Trigonal YAlN2 from first principles

YAlN2 was built from YScN2 (P-3m1; itself made from ScN by substitution) by replacing Sc by Al.

How was it computed?
The geometry is from PBEsol (VASP, 520 eV cutoff) under symmetry constraints. Single-point runs followed with the hybrid HSE06 (VASP) and all-electron PW91 (FLEUR). Values from the machine-learned potential PET-OMat-S follow a separate relaxation.

Computing times, on virtual CPUs of a shared server
Method | k-points | One run
PBEsol (VASP) | 9×9×2 | not given
PW91 (FLEUR) | 9×9×2 | 6 min on 1 CPU
HSE06 (VASP) | 5×5×1 | not given
PET-OMat-S | n/a | under 1 s on 1 CPU
One run is the wall time to compute the 12-atom cell from scratch, at fixed geometry with those k-points, plus any analysis of its bands, orbitals and charges, which differs between methods.

The HSE06 k-mesh misses a band edge, which was reached by a step of 0.29 eV along the PBEsol bands.

Where are the atoms?
Trigonal, P-3m1 (No. 164), with a = 3.175 Å, c = 15.535 Å
N 2d (2/3, 1/3, 0.0939), 2c (0, 0, 0.2811), 2d (1/3, 2/3, 0.4263)
Al 2d (2/3, 1/3, 0.3521), 1b (0, 0, 1/2)
Y 1a (0, 0, 0), 2d (1/3, 2/3, 0.1880)

Y has 6 N at 2.33 to 2.34 Å; Al has 6 N at 2.14 to 2.17 Å.

What does the calculation predict?
Property | Method and value
Band gap (eV) | PBEsol gives 0.00, HSE06 gives 0.97, PW91 gives 0.10
Formation energy (eV/atom) | PBEsol gives −1.384, PET-OMat-S gives −1.268
Volume per atom (Å³) | PBEsol gives 11.30, PET-OMat-S gives 11.56
Bulk modulus (GPa) | PET-OMat-S gives 178
Highest TO phonon at Γ (cm⁻¹) | PBEsol gives 671, PET-OMat-S gives 655

It has no band gap in PBEsol.

What is known of its stability?
At 0 K, PBEsol finds no imaginary vibration at the zone centre.